Crystal record: In3P2As (Cc)

The starting structure is that of InP (F-43m), with 1/3 of the P replaced by As in one ordered arrangement.

Quantum ESPRESSO relaxed the cell in PBEsol, with GBRV 1.5 ultrasoft PBEsol pseudopotentials, cutoffs of 50 Ry for the orbitals and 400 Ry for the density, and Gaussian smearing of 0.02 eV. That geometry also served for the hybrid PBE0@PBE (GPAW) and r2SCAN (GPAW). A copy was also relaxed with the machine-learned potential PET-OMat-S+D3(BJ).

Computing times, on virtual CPUs of a shared server
Method | k-points | One run
PBEsol (Quantum ESPRESSO) | 4×4×4 | not given
r2SCAN (GPAW) | 4×4×4 | 8.2 min on 8 CPUs
PBE0@PBE (GPAW) | 3×3×2 | 3.5 min on 4 CPUs
PET-OMat-S+D3(BJ) | n/a | under 1 s on 1 CPU
One run is the wall time to compute the 12-atom cell from scratch, at fixed geometry with those k-points, plus any analysis of its bands, orbitals and charges, which differs between methods.

The formation energy's elemental references include orthorhombic P.

The crystal is monoclinic (Cc). Its primitive cell in POSCAR format:
In3P2As
1.0
1.2109 -6.3044 3.4314
1.2109 6.3044 3.4314
-7.2754 0 0.0001
P As In
4 2 6
Direct
0.7091 0.8751 0.6251
0.5431 0.0395 0.1255
0.0395 0.5431 0.6255
0.8751 0.7091 0.1251
0.2073 0.3757 0.1243
0.3757 0.2073 0.6243
0.8259 0.9919 0.9967
0.3337 0.5098 0.5058
0.1651 0.6738 0.9976
0.9919 0.8259 0.4967
0.6738 0.1651 0.4976
0.5098 0.3337 0.0058

Band gap (eV): PBEsol gives 0.23, PBE0@PBE gives 1.60, r2SCAN gives 0.77
Formation energy (eV/atom): PBEsol gives −0.202, PET-OMat-S+D3(BJ) gives −0.178
Volume per atom (Å³): PBEsol gives 26.23, PET-OMat-S+D3(BJ) gives 26.52
Bulk modulus (GPa): PET-OMat-S+D3(BJ) gives 61

The PBEsol gap is so narrow that the bands may be crossed or inverted.

At 0 K, PET-OMat-S+D3(BJ) finds no imaginary vibration at the zone centre.